Relaxed structures: ScSb3Se4Te2

In ScSb3Se4Te2, every Sb atom was replaced by As, In or Bi. Each began in the structure of ScSb3Se4Te2, and the atoms and the lattice relaxed within its symmetry.

ScSb3Se4Te2 (Cm), relaxed in r2SCAN+D3(BJ):
{"group": "Cm", "cell": {"a": 19.925, "b": 4.031, "c": 7.257, "beta": 96.3}, "sites": [["Sb", "2a", 0.1092, 0.5, 0.1967], ["Sb", "2a", 0.4053, 0.5, 0.3003], ["Sb", "2a", 0.4221, 0, 0.7916], ["Sc", "2a", 0.0887, 0, 0.7086], ["Se", "2a", 0.0081, 0, 0.9781], ["Se", "2a", 0.0128, 0.5, 0.5327], ["Se", "2a", 0.3355, 0, 0.1216], ["Se", "2a", 0.3396, 0.5, 0.601], ["Te", "2a", 0.1817, 0.5, 0.8845], ["Te", "2a", 0.1841, 0, 0.4141]]}

ScSb3Se4Te2 (Cm), relaxed in rVV10:
{"group": "Cm", "cell": {"a": 19.781, "b": 4.123, "c": 7.345, "beta": 96.51}, "sites": [["Sb", "2a", 0.1119, 0.5, 0.1987], ["Sb", "2a", 0.4044, 0.5, 0.3], ["Sb", "2a", 0.4184, 0, 0.795], ["Sc", "2a", 0.09, 0, 0.7077], ["Se", "2a", 0.0088, 0, 0.9804], ["Se", "2a", 0.0139, 0.5, 0.5302], ["Se", "2a", 0.332, 0, 0.1161], ["Se", "2a", 0.3344, 0.5, 0.6027], ["Te", "2a", 0.185, 0.5, 0.8803], ["Te", "2a", 0.1885, 0, 0.418]]}

ScAs3Se4Te2 (Cm), relaxed in rVV10:
{"group": "Cm", "cell": {"a": 19.637, "b": 3.935, "c": 7.003, "beta": 96.98}, "sites": [["As", "2a", 0.0735, 0.5, 0.2135], ["As", "2a", 0.1015, 0, 0.7018], ["As", "2a", 0.3835, 0, 0.8039], ["Sc", "2a", 0.4151, 0.5, 0.2885], ["Se", "2a", 0.1586, 0, 0.393], ["Se", "2a", 0.166, 0.5, 0.8834], ["Se", "2a", 0.4922, 0, 0.4804], ["Se", "2a", 0.4942, 0.5, 0.0086], ["Te", "2a", 0.3139, 0.5, 0.5863], ["Te", "2a", 0.3143, 0, 0.1115]]}

ScIn3Se4Te2 (Cm), relaxed in rVV10:
{"group": "Cm", "cell": {"a": 19.832, "b": 4.194, "c": 7.327, "beta": 96.05}, "sites": [["In", "2a", 0.1208, 0.5, 0.7549], ["In", "2a", 0.3919, 0, 0.3143], ["In", "2a", 0.3955, 0.5, 0.8217], ["Sc", "2a", 0.0903, 0, 0.2215], ["Se", "2a", 0.0231, 0.5, 0.3678], ["Se", "2a", 0.0279, 0, 0.8655], ["Se", "2a", 0.3328, 0, 0.9654], ["Se", "2a", 0.335, 0.5, 0.4724], ["Te", "2a", 0.1844, 0, 0.5656], ["Te", "2a", 0.1856, 0.5, 0.1218]]}

ScAs3Se4Te2 (Cm), held on the lattice of ScSb3Se4Te2, relaxed in r2SCAN+D3(BJ):
{"group": "Cm", "cell": {"a": 19.913, "b": 4.031, "c": 7.257, "beta": 96.3}, "sites": [["As", "2a", 0.1085, 0.5, 0.1781], ["As", "2a", 0.4014, 0.5, 0.3131], ["As", "2a", 0.4331, 0, 0.7739], ["Sc", "2a", 0.0845, 0, 0.7134], ["Se", "2a", 0.0046, 0, 0.9726], ["Se", "2a", 0.0104, 0.5, 0.5351], ["Se", "2a", 0.3415, 0, 0.1555], ["Se", "2a", 0.3523, 0.5, 0.6069], ["Te", "2a", 0.1716, 0, 0.3878], ["Te", "2a", 0.1794, 0.5, 0.8928]]}

ScAs3Se4Te2 (Cm), held on the lattice of ScSb3Se4Te2, relaxed in rVV10:
{"group": "Cm", "cell": {"a": 19.781, "b": 4.123, "c": 7.345, "beta": 96.51}, "sites": [["As", "2a", 0.1124, 0.5, 0.1836], ["As", "2a", 0.3998, 0.5, 0.307], ["As", "2a", 0.429, 0, 0.7762], ["Sc", "2a", 0.0855, 0, 0.7156], ["Se", "2a", 0.0047, 0, 0.9768], ["Se", "2a", 0.0109, 0.5, 0.5353], ["Se", "2a", 0.3384, 0, 0.1427], ["Se", "2a", 0.3466, 0.5, 0.6051], ["Te", "2a", 0.1767, 0, 0.3965], ["Te", "2a", 0.1833, 0.5, 0.8903]]}
